HfGeTi2S8 (Pmm2)

This crystal was built from HfZrTi2O8 (Pmm2; itself made from HfO2 by substitution) by replacing Zr by Ge, then replacing O by S.

We optimised the atoms and lattice with plane-wave r2SCAN+rVV10 in our DFT code, keeping the symmetry. We then ran the hybrid HSEsol (our DFT code) and optB86b-vdW (VASP) on the result. For comparison we relaxed it with rVV10 (our DFT code).

Computing times, on virtual CPUs of a shared Intel Xeon (Granite Rapids) server
Method | k-points | One run
r2SCAN+rVV10 (our DFT code) | 7×8×2 | 2.9 min on 2 CPUs
r2SCAN+rVV10 (VASP) | 7×8×2 | not given
rVV10 (our DFT code) | 7×8×2 | 4.2 min on 1 CPU
optB86b-vdW (VASP) | 7×8×2 | not given
HSEsol (our DFT code) | 4×5×1 | 3.5 min on 2 CPUs
One run is the wall time to compute the 12-atom cell from scratch, at fixed geometry with those k-points, plus any analysis of its bands, orbitals and charges, which differs between methods.

A machine-learned potential finds that this structure, once disturbed, distorts and gains at least 13 meV per atom. The formation energy's elemental references include the S8 molecule. In r2SCAN+rVV10, the conduction edge lies off the points of symmetry and was only roughly located, which at times puts the electron mass 10% or more off.

The crystal is orthorhombic (Pmm2). Its primitive cell in extended XYZ format, in Å:
12
Lattice="0 4.8671 0 3.4591 0 0 0 0 -15.1966" pbc="T T T"
S 1.73 0 -4.908
S 0 2.434 -6.285
S 0 2.434 -2.909
S 1.73 0 -0.86
S 1.73 0 -12.698
S 0 2.434 -13.965
S 0 2.434 -10.622
S 1.73 0 -8.57
Ti 1.73 2.434 -4.403
Ti 0 0 -14.546
Ge 1.73 2.434 -12.085
Hf 0 0 -6.928

Hf has 6 S at 2.38 to 2.66 Å; Ti has 6 S at 2.29 to 2.56 Å; Ge has 6 S at 2.27 to 2.55 Å.

Band gap (eV): r2SCAN+rVV10 gives 0.41, HSEsol gives 0.87, rVV10 gives 0.11, optB86b-vdW gives 0.17
Formation energy (eV/atom): r2SCAN+rVV10 gives −1.225, rVV10 gives −1.109
Volume per atom (Å³): r2SCAN+rVV10 gives 21.32, rVV10 gives 21.85
Harmonic-mean electron mass (m_e): r2SCAN+rVV10 gives 0.986
Harmonic-mean hole mass (m_e): r2SCAN+rVV10 gives 0.41

In r2SCAN+rVV10 the gap is indirect; the valence edge is mainly S p; the conduction edge is mainly Ti d.